Tetragonal Zn4InHg3Al4 from first principles

This crystal was modelled from ZnInGa (P4/nmm) by replacing Ga by Al, then replacing 75% of the In by Hg in an ordered pattern.

The geometry is from r2SCAN (our DFT code, 500 eV cutoff) under symmetry constraints. Values from PBEsol (our DFT code) and the machine-learned potential PET-OMAD-S follow a separate relaxation.

Computing times, on virtual CPUs of a shared Intel Xeon server
Method | k-points | One run
r2SCAN (our DFT code) | 6×6×6 | 2.5 min on 1 CPU
r2SCAN (VASP) | 6×6×6 | not given
PBEsol (our DFT code) | 6×6×6 | 76 s on 1 CPU
r2SCAN+D3(BJ) (our DFT code) | 6×6×6 | 81 s on 1 CPU
HSE06 (our DFT code) | 6×6×6 | 98 s on 8 CPUs
HSEsol+SOC (our DFT code) | 6×6×6 | 8 min on 16 CPUs
PET-OMAD-S | n/a | under 1 s on 1 CPU
One run is the wall time to compute the 12-atom cell from scratch, at fixed geometry with those k-points, plus any analysis of its bands, orbitals and charges, which differs between methods.

The density of states is a broadened average over interpolated bands, and can be 20% or more from the value at the Fermi level itself.

data_Zn4InHg3Al4
_symmetry_space_group_name_H-M 'I4mm'
_symmetry_Int_Tables_number 107
_cell_length_a 5.747
_cell_length_b 5.747
_cell_length_c 13.672
_cell_angle_alpha 90
_cell_angle_beta 90
_cell_angle_gamma 90
loop_
_atom_site_label
_atom_site_fract_x
_atom_site_fract_y
_atom_site_fract_z
Zn1 0 0.5 0.3751
Zn2 0 0 0.6249
Zn3 0 0 0.125
Al1 0.2509 0.2509 0.2503
Hg1 0 0.5 0.0702
In1 0 0 0.4275
Hg2 0 0 0.9309

Property | r2SCAN | PBEsol | PET-OMAD-S
Formation energy (eV/atom) | 0.092 | 0.056 | 0.063
Volume per atom (Å³) | 18.82 | 18.46 | 18.46
Bulk modulus (GPa) | n/a | 66 | 62
Density of states within 0.4 eV of E_F (states/eV per atom) | 0.30 | 0.32 | n/a
Shear modulus (GPa) | n/a | 13 | 14

It has no band gap in r2SCAN. It has none in HSE06 or HSEsol+SOC either. With 7×7×7 k-points in place of 6×6×6, r2SCAN gives a density of states within 0.4 eV of E_F of 0.35 states/eV per atom. OptPBE-vdW in the program VASP disagrees on the volume per atom, giving 20.22 Å³.

At 0 K, PBEsol finds no imaginary vibration at the zone centre. In r2SCAN it is unstable against its elements.